Relaxed structures: Cd4MnSe5

In Cd4MnSe5 at 2 GPa, every Mn atom was replaced by Co or Ni. Each began in the structure of Cd4MnSe5, and the atoms and the lattice relaxed at 2 GPa within its symmetry.

Cd4CoSe5 (R3m), at 2 GPa, spin-polarized, relaxed in PBEsol (VASP):
{"group": "R3m", "cell": {"a": 4.127, "c": 51.574}, "sites": [["Cd", "3a", 0, 0, 0.0036], ["Cd", "3a", 0, 0, 0.1976], ["Cd", "3a", 0, 0, 0.6006], ["Cd", "3a", 0, 0, 0.7945], ["Co", "3a", 0, 0, 0.4016], ["Se", "3a", 0, 0, 0.1475], ["Se", "3a", 0, 0, 0.3566], ["Se", "3a", 0, 0, 0.5505], ["Se", "3a", 0, 0, 0.7441], ["Se", "3a", 0, 0, 0.9534]]}

Cd4NiSe5 (R3m), at 2 GPa, spin-polarized, relaxed in PBEsol (VASP):
{"group": "R3m", "cell": {"a": 4.133, "c": 50.913}, "sites": [["Cd", "3a", 0, 0, 0.2068], ["Cd", "3a", 0, 0, 0.399], ["Cd", "3a", 0, 0, 0.8027], ["Cd", "3a", 0, 0, 0.9951], ["Ni", "3a", 0, 0, 0.597], ["Se", "3a", 0, 0, 0.046], ["Se", "3a", 0, 0, 0.2579], ["Se", "3a", 0, 0, 0.4497], ["Se", "3a", 0, 0, 0.6423], ["Se", "3a", 0, 0, 0.8535]]}
